Relaxed structures: Bi2InSb3Te9

In Bi2InSb3Te9, one Bi atom in 6 (site 1 of 2) was replaced by Cd or Pb. All runs used one cell of 45 atoms, in which the atoms and the lattice relaxed.

Cd substituting for Bi (site 1 of 2) in Bi2InSb3Te9 (P3m1), 1 in 6, relaxed in r2SCAN+D3(BJ):
{"group": "P31m", "cell": {"a": 7.443, "c": 30.81}, "sites": [["Bi", "2b", "1/3", "2/3", 0.3984], ["Bi", "3c", 0, 0.3331, 0.7327], ["Cd", "1a", 0, 0, 0.3972], ["In", "3c", 0, 0.6666, 0.0654], ["Sb", "1a", 0, 0, 0.6011], ["Sb", "2b", "1/3", "2/3", 0.6011], ["Sb", "3c", 0, 0.3331, 0.9386], ["Sb", "3c", 0, 0.6643, 0.2675], ["Te", "1a", 0, 0, 0.0026], ["Te", "1a", 0, 0, 0.2128], ["Te", "1a", 0, 0, 0.7904], ["Te", "2b", "1/3", "2/3", 0.0028], ["Te", "2b", "1/3", "2/3", 0.2124], ["Te", "2b", "1/3", "2/3", 0.7904], ["Te", "3c", 0, 0.3242, 0.3299], ["Te", "3c", 0, 0.3332, 0.1132], ["Te", "3c", 0, 0.3337, 0.5467], ["Te", "3c", 0, 0.6668, 0.8841], ["Te", "3c", 0, 0.6669, 0.6658], ["Te", "3c", 0, 0.674, 0.4514]]}

Cd substituting for Bi (site 1 of 2) in Bi2InSb3Te9 (P3m1), 1 in 6, relaxed in rVV10:
{"group": "P31m", "cell": {"a": 7.639, "c": 30.45}, "sites": [["Bi", "2b", "1/3", "2/3", 0.6011], ["Bi", "3c", 0, 0.6673, 0.2662], ["Cd", "1a", 0, 0, 0.6008], ["In", "3c", 0, 0.3333, 0.9318], ["Sb", "1a", 0, 0, 0.4015], ["Sb", "2b", "1/3", "2/3", 0.4015], ["Sb", "3c", 0, 0.3362, 0.7347], ["Sb", "3c", 0, 0.667, 0.0625], ["Te", "1a", 0, 0, 0.2069], ["Te", "1a", 0, 0, 0.7907], ["Te", "1a", 0, 0, 0.9967], ["Te", "2b", "1/3", "2/3", 0.2071], ["Te", "2b", "1/3", "2/3", 0.791], ["Te", "2b", "1/3", "2/3", 0.9964], ["Te", "3c", 0, 0.327, 0.5461], ["Te", "3c", 0, 0.333, 0.3345], ["Te", "3c", 0, 0.3332, 0.1183], ["Te", "3c", 0, 0.6659, 0.4571], ["Te", "3c", 0, 0.6668, 0.8821], ["Te", "3c", 0, 0.6759, 0.6696]]}

Cd substituting for Bi (site 1 of 2) in Bi2InSb3Te9 (P3m1), 1 in 6, relaxed in r2SCAN+rVV10:
{"group": "P31m", "cell": {"a": 7.447, "c": 30.826}, "sites": [["Bi", "2b", "1/3", "2/3", 0.3984], ["Bi", "3c", 0, 0.667, 0.7328], ["Cd", "1a", 0, 0, 0.3971], ["In", "3c", 0, 0.3334, 0.0654], ["Sb", "1a", 0, 0, 0.6011], ["Sb", "2b", "1/3", "2/3", 0.6011], ["Sb", "3c", 0, 0.3357, 0.2674], ["Sb", "3c", 0, 0.6669, 0.9386], ["Te", "1a", 0, 0, 0.0027], ["Te", "1a", 0, 0, 0.2126], ["Te", "1a", 0, 0, 0.7906], ["Te", "2b", "1/3", "2/3", 0.0029], ["Te", "2b", "1/3", "2/3", 0.2122], ["Te", "2b", "1/3", "2/3", 0.7905], ["Te", "3c", 0, 0.3258, 0.4514], ["Te", "3c", 0, 0.3331, 0.6658], ["Te", "3c", 0, 0.3333, 0.8841], ["Te", "3c", 0, 0.6662, 0.5467], ["Te", "3c", 0, 0.6668, 0.1133], ["Te", "3c", 0, 0.6758, 0.3299]]}

Pb substituting for Bi (site 1 of 2) in Bi2InSb3Te9 (P3m1), 1 in 6, relaxed in r2SCAN+D3(BJ):
{"group": "P31m", "cell": {"a": 7.462, "c": 30.856}, "sites": [["Bi", "2b", "1/3", "2/3", 0.6012], ["Bi", "3c", 0, 0.3333, 0.2667], ["In", "3c", 0, 0.6667, 0.9351], ["Pb", "1a", 0, 0, 0.6033], ["Sb", "1a", 0, 0, 0.398], ["Sb", "2b", "1/3", "2/3", 0.398], ["Sb", "3c", 0, 0.3335, 0.0615], ["Sb", "3c", 0, 0.6671, 0.7344], ["Te", "1a", 0, 0, 0.2093], ["Te", "1a", 0, 0, 0.7895], ["Te", "1a", 0, 0, 0.9976], ["Te", "2b", "1/3", "2/3", 0.2094], ["Te", "2b", "1/3", "2/3", 0.7887], ["Te", "2b", "1/3", "2/3", 0.9978], ["Te", "3c", 0, 0.3318, 0.4521], ["Te", "3c", 0, 0.3335, 0.8876], ["Te", "3c", 0, 0.3374, 0.6724], ["Te", "3c", 0, 0.6595, 0.545], ["Te", "3c", 0, 0.666, 0.3335], ["Te", "3c", 0, 0.6666, 0.1158]]}

Pb substituting for Bi (site 1 of 2) in Bi2InSb3Te9 (P3m1), 1 in 6, relaxed in rVV10:
{"group": "P31m", "cell": {"a": 7.655, "c": 30.567}, "sites": [["Bi", "2b", "1/3", "2/3", 0.3995], ["Bi", "3c", 0, 0.3334, 0.7348], ["In", "3c", 0, 0.6667, 0.0674], ["Pb", "1a", 0, 0, 0.3971], ["Sb", "1a", 0, 0, 0.6001], ["Sb", "2b", "1/3", "2/3", 0.6005], ["Sb", "3c", 0, 0.3335, 0.9373], ["Sb", "3c", 0, 0.667, 0.2631], ["Te", "1a", 0, 0, 0.0031], ["Te", "1a", 0, 0, 0.2067], ["Te", "1a", 0, 0, 0.7935], ["Te", "2b", "1/3", "2/3", 0.0028], ["Te", "2b", "1/3", "2/3", 0.2075], ["Te", "2b", "1/3", "2/3", 0.7934], ["Te", "3c", 0, 0.3317, 0.5451], ["Te", "3c", 0, 0.3335, 0.1168], ["Te", "3c", 0, 0.3379, 0.3273], ["Te", "3c", 0, 0.6606, 0.457], ["Te", "3c", 0, 0.6657, 0.6667], ["Te", "3c", 0, 0.6667, 0.8819]]}

Pb substituting for Bi (site 1 of 2) in Bi2InSb3Te9 (P3m1), 1 in 6, relaxed in r2SCAN+rVV10:
{"group": "P31m", "cell": {"a": 7.466, "c": 30.871}, "sites": [["Bi", "2b", "1/3", "2/3", 0.3988], ["Bi", "3c", 0, 0.3333, 0.7333], ["In", "3c", 0, 0.6668, 0.065], ["Pb", "1a", 0, 0, 0.3967], ["Sb", "1a", 0, 0, 0.602], ["Sb", "2b", "1/3", "2/3", 0.602], ["Sb", "3c", 0, 0.3335, 0.9385], ["Sb", "3c", 0, 0.6671, 0.2656], ["Te", "1a", 0, 0, 0.0025], ["Te", "1a", 0, 0, 0.2104], ["Te", "1a", 0, 0, 0.7907], ["Te", "2b", "1/3", "2/3", 0.0023], ["Te", "2b", "1/3", "2/3", 0.2111], ["Te", "2b", "1/3", "2/3", 0.7906], ["Te", "3c", 0, 0.3319, 0.5478], ["Te", "3c", 0, 0.3335, 0.1125], ["Te", "3c", 0, 0.3375, 0.3277], ["Te", "3c", 0, 0.6597, 0.4551], ["Te", "3c", 0, 0.666, 0.6665], ["Te", "3c", 0, 0.6666, 0.8842]]}
